Relaxed structures: Ta3Nb2Pt

In Ta3Nb2Pt, every Ta atom was replaced by V, Zr, Hf or W. Each began in the structure of Ta3Nb2Pt, and the atoms and the lattice relaxed within its symmetry.

Nb2V3Pt (Cmmm), unstable to distortion according to a learned potential, relaxed in PBEsol (GPAW):
{"group": "Cmmm", "cell": {"a": 4.361, "b": 12.866, "c": 3.156}, "sites": [["Nb", "4j", 0, 0.1626, 0.5], ["Pt", "2c", 0, 0.5, 0.5], ["V", "2a", 0, 0, 0], ["V", "4i", 0, 0.3316, 0]]}

Zr3Nb2Pt (Cmmm), relaxed in PBEsol (GPAW):
{"group": "Cmmm", "cell": {"a": 4.723, "b": 14.017, "c": 3.414}, "sites": [["Nb", "4j", 0, 0.1709, 0.5], ["Pt", "2c", 0, 0.5, 0.5], ["Zr", "2a", 0, 0, 0], ["Zr", "4i", 0, 0.3373, 0]]}

Hf3Nb2Pt (Cmmm), relaxed in PBEsol (GPAW):
{"group": "Cmmm", "cell": {"a": 4.658, "b": 14.056, "c": 3.411}, "sites": [["Hf", "2a", 0, 0, 0], ["Hf", "4i", 0, 0.3377, 0], ["Nb", "4j", 0, 0.1729, 0.5], ["Pt", "2c", 0, 0.5, 0.5]]}

Nb2W3Pt (Cmmm), unstable to distortion according to a learned potential, relaxed in PBEsol (GPAW):
{"group": "Cmmm", "cell": {"a": 4.387, "b": 13.125, "c": 3.353}, "sites": [["Nb", "4j", 0, 0.1613, 0.5], ["Pt", "2c", 0, 0.5, 0.5], ["W", "2a", 0, 0, 0], ["W", "4i", 0, 0.3322, 0]]}

Hf3Nb2Pt (Cmmm), held on the lattice of Ta3Nb2Pt, relaxed in r2SCAN (VASP):
{"group": "Cmmm", "cell": {"a": 4.612, "b": 13.55, "c": 3.338}, "sites": [["Hf", "2a", 0, 0, 0], ["Hf", "4i", 0, 0.3372, 0], ["Nb", "4j", 0, 0.1716, 0.5], ["Pt", "2c", 0, 0.5, 0.5]]}

Hf3Nb2Pt (Cmmm), held on the lattice of Ta3Nb2Pt, relaxed in PBEsol (GPAW):
{"group": "Cmmm", "cell": {"a": 4.576, "b": 13.463, "c": 3.314}, "sites": [["Hf", "2a", 0, 0, 0], ["Hf", "4i", 0, 0.3364, 0], ["Nb", "4j", 0, 0.1695, 0.5], ["Pt", "2c", 0, 0.5, 0.5]]}
